Orthorhombic Y2HfNiCu2Al3 from first principles

This crystal was derived from Y2ScNiCu2Al3 (Amm2) by replacing Sc by Hf.

How was it computed?
r2SCAN: meta-GGA DFT, gave the structure
HSE06: hybrid DFT, relaxed for itself

Computing times, on virtual CPUs of a shared AMD EPYC server
Method | k-points | One run
r2SCAN | 8×5×5 | 85 s on 1 CPU
r2SCAN+rVV10 | 8×5×5 | 64 s on 1 CPU
HSE12s | 8×5×5 | 76 s on 6 CPUs
HSE06 | 8×5×5 | 1.9 min on 6 CPUs
One run is the wall time to compute the 9-atom cell from scratch, at fixed geometry with those k-points, plus any analysis of its bands, orbitals and charges, which differs between methods.

The properties listed below are for a state with no moment on Ni. The resistivity is only the part that phonons cause in a perfect, ordered crystal, by the Boltzmann equation with harmonic phonons and no thermal expansion. In tests, half of 74 compounds measured 1.1 to 2 times r2SCAN's value, or 1.2 to 2.1 times PBEsol's, in part from their defects. A quarter measured more, carbides often several times as much, and a few about a third less than was computed. Spin-orbit coupling is left out, and can matter with Hf: in tests with Ta, W, Re, Ir and Pt, leaving it out put the resistivity 4 to 36% low. The mean over directions is the inverse of the mean conductivity, and is near a polycrystal's value. HSE06 tends to make a metal's bands too wide and its moments too large, so a GGA is often nearer to measurement.

Where are the atoms?
The crystal is orthorhombic (Amm2). Its primitive cell in fractional coordinates:
a, b, c = 3.96, 6.844, 6.844 Å; α, β, γ = 120.46°, 90°, 90°
Al 0.5 0.9694 0.9694
Al 0.5 0.4423 0.2146
Al 0.5 0.2146 0.4423
Hf 0 0.611 0.611
Ni 0 0.2226 0.2226
Cu 0.5 0.8587 0.5459
Cu 0.5 0.5459 0.8587
Y 0 0.2065 0.795
Y 0 0.795 0.2065

What is known of its stability?
At 0 K, r2SCAN finds no imaginary vibration in a supercell of 108 atoms.

What does the calculation predict?
Property | Method and value
Formation energy (eV/atom) | r2SCAN gives −0.513, HSE06 gives −0.510
Volume per atom (Å³) | r2SCAN gives 17.77, HSE06 gives 17.98
Resistivity from phonons at 300 K (mean over directions), in μΩ cm | r2SCAN gives 49.9

It has no band gap in r2SCAN. It has none in HSE12s or HSE06 either.